Hexagonal VW3Se6Te2 from first principles

VW3Se6Te2 was derived from TaMo3Se6Te2 (P-6m2; itself made from MoSe2 by substitution) by replacing Mo by W, then replacing Ta by V.

Structure relaxed by r2SCAN+D3(BJ) in the program VASP. Also run on that structure: LDA (GPAW). Relaxed separately: rev-vdW-DF2 (VASP).

Computing times, on virtual CPUs of a shared Intel Xeon server
Method | k-points | One run
r2SCAN+D3(BJ) (VASP) | 12×12×1 | not given
r2SCAN+D3(BJ) (GPAW) | 12×12×1 | 6.6 min on 8 CPUs
rev-vdW-DF2 (VASP) | 12×12×1 | not given
LDA (GPAW) | 12×12×1 | 1.9 min on 8 CPUs
r2SCAN+D3(BJ)+SOC (VASP) | 12×12×1 | not given
r2SCAN (GPAW) | 12×12×1 | 5.2 min on 8 CPUs
mBEEF (VASP) | 12×12×1 | not given
HSE06+D3(BJ) (VASP) | 12×12×1 | not given
PBEsol+DMFT (w2dynamics) | 12×12×2 | not given
One run is the wall time to compute the 12-atom cell from scratch, at fixed geometry with those k-points, plus any analysis of its bands, orbitals and charges, which differs between methods. HSE06+D3(BJ) (VASP) takes its exact exchange from every second k-point along each axis. DMFT's k-points and times are for primitive cells, which can have fewer atoms, and one run covers its bands and all the iterations of its loop.

r2SCAN+D3(BJ) tends to overstate a metal's moments. The density of states is a broadened average over interpolated bands, and can be 20% or more from the value at the Fermi level itself. The spins were started parallel, and another order may lie lower. A review of the runs doubts the density of states, as the average over energy may be far from the value at the Fermi level itself, and can even change the other way.

data_VW3Se6Te2
_symmetry_space_group_name_H-M 'P-6m2'
_symmetry_Int_Tables_number 187
_cell_length_a 3.355
_cell_length_b 3.355
_cell_length_c 26.627
_cell_angle_alpha 90
_cell_angle_beta 90
_cell_angle_gamma 120
loop_
_atom_site_label
_atom_site_fract_x
_atom_site_fract_y
_atom_site_fract_z
Se1 0.6667 0.3333 0.318
Se2 0.6667 0.3333 0.1944
Se3 0 0 0.4382
W1 0 0 0.2562
W2 0.6667 0.3333 0.5
Te1 0 0 0.068
V1 0.6667 0.3333 0

Method | Formation energy (eV/atom) | Spin moment per atom (μB) | Volume per atom (Å³) | Density of states within 0.4 eV of E_F (states/eV per atom)
r2SCAN+D3(BJ) | −0.526 | 0.08 | 21.63 | 0.12
rev-vdW-DF2 | −0.462 | 0.08 | 21.59 | 0.22
LDA | n/a | 0.07 | n/a | 0.24

It has no band gap in r2SCAN+D3(BJ), and the states at the Fermi level are mainly V d and Te p. Dynamical mean-field theory (PBEsol+DMFT in w2dynamics; U = 4.9 eV and J = 0.64 eV on V d; a static U of 3 eV on Se p and 2 eV on Te p) describes the paramagnet at 600 K. Such results depend on U and J, and some true Mott insulators stay metals. The paramagnet is a metal whose quasiparticles are damped, so its mass enhancement is rough. It has a mass enhancement of 1.6 and unscreened d moments of up to 0.8 μB.